Relaxed structures: Hf4PtPd

In Hf4PtPd, every Pd atom was replaced by Co or Ag. Each began in the structure of Hf4PtPd, and the atoms and the lattice relaxed within its symmetry.

Hf4PtPd (P4/mmm), relaxed in rMS-RPBEl (VASP):
{"group": "P4/mmm", "cell": {"a": 3.283, "c": 10.621}, "sites": [["Hf", "2g", 0, 0, 0.3443], ["Hf", "2h", 0.5, 0.5, 0.1589], ["Pd", "1a", 0, 0, 0], ["Pt", "1d", 0.5, 0.5, 0.5]]}

Hf4PtPd (P4/mmm), relaxed in HISS (our DFT code):
{"group": "P4/mmm", "cell": {"a": 3.268, "c": 10.936}, "sites": [["Hf", "2g", 0, 0, 0.3448], ["Hf", "2h", 0.5, 0.5, 0.1599], ["Pd", "1a", 0, 0, 0], ["Pt", "1d", 0.5, 0.5, 0.5]]}

Hf4PtCo (P4/mmm), spin-polarized, relaxed in PBEsol (our DFT code):
{"group": "P4/mmm", "cell": {"a": 3.209, "c": 10.483}, "sites": [["Co", "1a", 0, 0, 0], ["Hf", "2g", 0, 0, 0.3381], ["Hf", "2h", 0.5, 0.5, 0.1465], ["Pt", "1d", 0.5, 0.5, 0.5]]}

Hf4PtCo (P4/mmm), spin-polarized, relaxed in LDA (VASP):
{"group": "P4/mmm", "cell": {"a": 3.185, "c": 10.3}, "sites": [["Co", "1a", 0, 0, 0], ["Hf", "2g", 0, 0, 0.3372], ["Hf", "2h", 0.5, 0.5, 0.1453], ["Pt", "1d", 0.5, 0.5, 0.5]]}

Hf4PtCo (P4/mmm), spin-polarized, relaxed in rMS-RPBEl (VASP):
{"group": "P4/mmm", "cell": {"a": 3.231, "c": 10.565}, "sites": [["Co", "1a", 0, 0, 0], ["Hf", "2g", 0, 0, 0.34], ["Hf", "2h", 0.5, 0.5, 0.1484], ["Pt", "1d", 0.5, 0.5, 0.5]]}

Hf4PtCo (P4/mmm), spin-polarized, relaxed in HSE06 (our DFT code):
{"group": "P4/mmm", "cell": {"a": 3.266, "c": 10.701}, "sites": [["Co", "1a", 0, 0, 0], ["Hf", "2g", 0, 0, 0.3423], ["Hf", "2h", 0.5, 0.5, 0.1516], ["Pt", "1d", 0.5, 0.5, 0.5]]}

Hf4PtAg (P4/mmm), relaxed in PBEsol (our DFT code):
{"group": "P4/mmm", "cell": {"a": 3.249, "c": 11.049}, "sites": [["Ag", "1a", 0, 0, 0], ["Hf", "2g", 0, 0, 0.3488], ["Hf", "2h", 0.5, 0.5, 0.1699], ["Pt", "1d", 0.5, 0.5, 0.5]]}

Hf4PtAg (P4/mmm), relaxed in LDA (VASP):
{"group": "P4/mmm", "cell": {"a": 3.227, "c": 10.868}, "sites": [["Ag", "1a", 0, 0, 0], ["Hf", "2g", 0, 0, 0.3483], ["Hf", "2h", 0.5, 0.5, 0.1691], ["Pt", "1d", 0.5, 0.5, 0.5]]}

Hf4PtAg (P4/mmm), relaxed in rMS-RPBEl (VASP):
{"group": "P4/mmm", "cell": {"a": 3.26, "c": 11.146}, "sites": [["Ag", "1a", 0, 0, 0], ["Hf", "2g", 0, 0, 0.3498], ["Hf", "2h", 0.5, 0.5, 0.171], ["Pt", "1d", 0.5, 0.5, 0.5]]}

Hf4PtAg (P4/mmm), relaxed in HISS (our DFT code):
{"group": "P4/mmm", "cell": {"a": 3.273, "c": 11.272}, "sites": [["Ag", "1a", 0, 0, 0], ["Hf", "2g", 0, 0, 0.3502], ["Hf", "2h", 0.5, 0.5, 0.1728], ["Pt", "1d", 0.5, 0.5, 0.5]]}

Hf4PtAg (P4/mmm), relaxed in HSE06 (our DFT code):
{"group": "P4/mmm", "cell": {"a": 3.278, "c": 11.254}, "sites": [["Ag", "1a", 0, 0, 0], ["Hf", "2g", 0, 0, 0.35], ["Hf", "2h", 0.5, 0.5, 0.1724], ["Pt", "1d", 0.5, 0.5, 0.5]]}
